Pt3RhCu2Al6 (I4mm)

Pt3RhCu2Al6 was modelled from Rh2CuAl3 (P4/mmm) by replacing 75% of the Rh by Pt in an ordered pattern.

How was it computed?
We optimised the atoms and lattice with plane-wave r2SCAN, keeping the symmetry. For comparison we relaxed it with the machine-learned potential PET-OMAD-S.

Computing times, on virtual CPUs of a shared AMD EPYC server
Method | k-points | One run
r2SCAN | 7×7×7 | 1.9 min on 1 CPU
r2SCAN+SOC | 7×7×7 | 2.6 min on 2 CPUs
PET-OMAD-S | n/a | 1.2 s on 1 CPU
One run is the wall time to compute the 12-atom cell from scratch, at fixed geometry with those k-points, plus any analysis of its bands, orbitals and charges, which differs between methods.

The density of states is a broadened average over interpolated bands, and can be 20% or more from the value at the Fermi level itself.

What does the calculation predict?
Property | Method and value
Formation energy (eV/atom) | r2SCAN gives −0.774, PET-OMAD-S gives −0.720
Volume per atom (Å³) | r2SCAN gives 13.76, PET-OMAD-S gives 13.68
Density of states within 0.4 eV of E_F (states/eV per atom) | r2SCAN gives 0.33

It has no band gap in r2SCAN.

What is known of its stability?
At 0 K, r2SCAN finds no imaginary vibration at the zone centre, though PBEsol in a DFT program finds almost no stiffness against one strain.

Where are the atoms?
{"space_group": "I4mm (No. 107)", "abc_angstrom": [4.335, 4.335, 17.58], "angles": [90, 90, 90], "sites": [["Al", "4b", 0, 0.5, 0.2517], ["Al", "4b", 0, 0.5, 0.0805], ["Al", "4b", 0, 0.5, 0.4181], ["Cu", "2a", 0, 0, 0.9971], ["Cu", "2a", 0, 0, 0.5013], ["Pt", "2a", 0, 0, 0.1607], ["Pt", "2a", 0, 0, 0.6684], ["Pt", "2a", 0, 0, 0.3355], ["Rh", "2a", 0, 0, 0.8363]]}